Relaxed structures: La4Sb3Bi

In La4Sb3Bi, one Sb atom in 12 (site 2 of 2) was replaced by Si or Te. All runs used one cell of 32 atoms, in which the atoms and the lattice relaxed.

La4Sb3Bi (I4/mmm), relaxed in r2SCAN+SOC:
{"group": "I4/mmm", "cell": {"a": 6.581, "c": 13.162}, "sites": [["Bi", "2a", 0, 0, 0], ["La", "4c", 0, 0.5, 0], ["La", "4e", 0, 0, 0.2524], ["Sb", "2b", 0, 0, 0.5], ["Sb", "4d", 0, 0.5, 0.25]]}

Si substituting for Sb (site 2 of 2) in La4Sb3Bi (I4/mmm), 1 in 12, relaxed in r2SCAN:
{"group": "I-42m", "cell": {"a": 9.292, "c": 26.273}, "sites": [["Bi", "8i", 0.2499, 0.2499, 0.875], ["La", "4e", 0, 0, 0.1248], ["La", "4e", 0, 0, 0.379], ["La", "8h", 0, 0.5, 0.1248], ["La", "8i", 0.2437, 0.2437, 0.5011], ["La", "8i", 0.25, 0.25, 0.7488], ["Sb", "2a", 0, 0, 0], ["Sb", "4c", 0, 0.5, 0], ["Sb", "4d", 0, 0.5, 0.25], ["Sb", "4e", 0, 0, 0.2513], ["Sb", "8i", 0.2499, 0.2499, 0.125], ["Si", "2b", 0, 0, 0.5]]}

Si substituting for Sb (site 2 of 2) in La4Sb3Bi (I4/mmm), 1 in 12, relaxed in PBEsol:
{"group": "I-42m", "cell": {"a": 9.136, "c": 25.831}, "sites": [["Bi", "8i", 0.2499, 0.2499, 0.875], ["La", "4e", 0, 0, 0.1252], ["La", "4e", 0, 0, 0.3787], ["La", "8h", 0, 0.5, 0.1248], ["La", "8i", 0.2442, 0.2442, 0.5011], ["La", "8i", 0.25, 0.25, 0.7488], ["Sb", "2a", 0, 0, 0], ["Sb", "4c", 0, 0.5, 0], ["Sb", "4d", 0, 0.5, 0.25], ["Sb", "4e", 0, 0, 0.2516], ["Sb", "8i", 0.2499, 0.2499, 0.125], ["Si", "2b", 0, 0, 0.5]]}

Si substituting for Sb (site 2 of 2) in La4Sb3Bi (I4/mmm), 1 in 12, relaxed in r2SCAN+SOC:
{"group": "I-42m", "cell": {"a": 9.281, "c": 26.251}, "sites": [["Bi", "8i", 0.2499, 0.2499, 0.8749], ["La", "4e", 0, 0, 0.1247], ["La", "4e", 0, 0, 0.3794], ["La", "8h", 0, 0.5, 0.1248], ["La", "8i", 0.2432, 0.2432, 0.5012], ["La", "8i", 0.25, 0.25, 0.7486], ["Sb", "2a", 0, 0, 0], ["Sb", "4c", 0, 0.5, 0], ["Sb", "4d", 0, 0.5, 0.25], ["Sb", "4e", 0, 0, 0.2513], ["Sb", "8i", 0.2498, 0.2498, 0.125], ["Si", "2b", 0, 0, 0.5]]}

Te substituting for Sb (site 2 of 2) in La4Sb3Bi (I4/mmm), 1 in 12, relaxed in r2SCAN:
{"group": "I-42m", "cell": {"a": 9.311, "c": 26.336}, "sites": [["Bi", "8i", 0.2495, 0.2495, 0.3754], ["La", "4e", 0, 0, 0.1254], ["La", "4e", 0, 0, 0.3728], ["La", "8h", 0, 0.5, 0.1252], ["La", "8i", 0.2467, 0.2467, 0.0012], ["La", "8i", 0.25, 0.25, 0.2489], ["Sb", "2a", 0, 0, 0], ["Sb", "4c", 0, 0.5, 0], ["Sb", "4d", 0, 0.5, 0.25], ["Sb", "4e", 0, 0, 0.2496], ["Sb", "8i", 0.2494, 0.2494, 0.6246], ["Te", "2b", 0, 0, 0.5]]}

Te substituting for Sb (site 2 of 2) in La4Sb3Bi (I4/mmm), 1 in 12, relaxed in PBEsol:
{"group": "I-42m", "cell": {"a": 9.16, "c": 25.905}, "sites": [["Bi", "8i", 0.2496, 0.2496, 0.3754], ["La", "4e", 0, 0, 0.1252], ["La", "4e", 0, 0, 0.3733], ["La", "8h", 0, 0.5, 0.1252], ["La", "8i", 0.2474, 0.2474, 0.0012], ["La", "8i", 0.25, 0.25, 0.2489], ["Sb", "2a", 0, 0, 0], ["Sb", "4c", 0, 0.5, 0], ["Sb", "4d", 0, 0.5, 0.25], ["Sb", "4e", 0, 0, 0.2496], ["Sb", "8i", 0.2495, 0.2495, 0.6247], ["Te", "2b", 0, 0, 0.5]]}

Te substituting for Sb (site 2 of 2) in La4Sb3Bi (I4/mmm), 1 in 12, relaxed in r2SCAN+SOC:
{"group": "I-42m", "cell": {"a": 9.303, "c": 26.315}, "sites": [["Bi", "8i", 0.2495, 0.2495, 0.3754], ["La", "4e", 0, 0, 0.1253], ["La", "4e", 0, 0, 0.3728], ["La", "8h", 0, 0.5, 0.1252], ["La", "8i", 0.2467, 0.2467, 0.0012], ["La", "8i", 0.25, 0.25, 0.2489], ["Sb", "2a", 0, 0, 0], ["Sb", "4c", 0, 0.5, 0], ["Sb", "4d", 0, 0.5, 0.25], ["Sb", "4e", 0, 0, 0.2496], ["Sb", "8i", 0.2494, 0.2494, 0.6247], ["Te", "2b", 0, 0, 0.5]]}
